Zn2Mn2S3Te (Pm)

Zn2Mn2S3Te was built from Pb2Cd2S3Te (Pm; itself made from CdS by substitution) by replacing Cd by Mn, then replacing Pb by Zn.

The geometry is from r2SCAN (our DFT code, 500 eV cutoff) under symmetry constraints. Values from the hybrid HSE06 (our DFT code) follow a separate relaxation.

Computing times, on virtual CPUs of a shared AMD EPYC server
Method | k-points | One run
r2SCAN (our DFT code) | 6×9×5 | 3.3 min on 1 CPU
HSE06 (our DFT code) | 6×9×5 | 2.2 min on 12 CPUs
HSEsol (our DFT code) | 3×4×2 | 2.5 min on 1 CPU
PBEsol+DMFT (w2dynamics) | 10×6×4 | not given
One run is the wall time to compute the 8-atom cell from scratch, at fixed geometry with those k-points, plus any analysis of its bands, orbitals and charges, which differs between methods. Semilocal runs correct the energies, forces and stresses of HSEsol (our DFT code) for a coarse k-mesh, and a single run's time leaves them out. DMFT's k-points and times are for primitive cells, which can have fewer atoms, and one run covers its bands and all the iterations of its loop.

An atom moved by 1.0 Å as the cell relaxed, so its bonds may not be those that it was built with. A machine-learned potential finds that this structure, once disturbed, distorts and gains at least 57 meV per atom. Spin-orbit coupling is left out of the properties listed below, though the crystal holds Te. The formation energy's elemental references include antiferromagnetic fcc Mn and the S8 molecule. Bulk Zn2Mn2S3Te was computed with one antiparallel order, which can lower its symmetry. At its relaxed geometry under PBEsol, the parallel order ends about 305 meV per magnetic atom higher, and no other order was tried.

data_Zn2Mn2S3Te
_symmetry_space_group_name_H-M 'Pm'
_symmetry_Int_Tables_number 6
_cell_length_a 5.95
_cell_length_b 3.766
_cell_length_c 7.746
_cell_angle_alpha 90
_cell_angle_beta 91.41
_cell_angle_gamma 90
loop_
_atom_site_label
_atom_site_fract_x
_atom_site_fract_y
_atom_site_fract_z
S1 0.6486 0.5 0.9029
S2 0.1357 0 0.1419
S3 0.6436 0.5 0.342
Mn1 0.4794 0.5 0.6273
Mn2 0.8997 0 0.8859
Te1 0.1466 0 0.6007
Zn1 0.5197 0 0.1818
Zn2 0.0347 0.5 0.3175

At 0 K, the machine-learned potential MACE-MPA-0 finds it unstable, with imaginary vibration at the zone centre (down to 59i cm⁻¹).

Property | r2SCAN | HSE06
Band gap (eV) | 0.40 | 1.08
Formation energy (eV/atom) | −0.764 | −0.797
Volume per atom (Å³) | 21.69 | 22.52

In r2SCAN the gap is indirect; the valence edge is mainly Te p. LDA in our DFT code disagrees on the volume per atom, giving 18.37 Å³. PBEsol in the program GPAW disagrees on the formation energy, giving −0.396 eV/atom. Dynamical mean-field theory (PBEsol+DMFT in w2dynamics; U = 6 eV and J = 0.76 eV on Mn d; a static U of 3 eV on S p and 2 eV on Te p) describes the paramagnet at 600 K. Such results depend on U and J, and a gap is typically 0.6 eV off. The paramagnet is an insulator, whose states are 26% Mn d just below the gap and 10% just above. It has a gap of about 1.0 eV and unscreened d moments of up to 4.7 μB.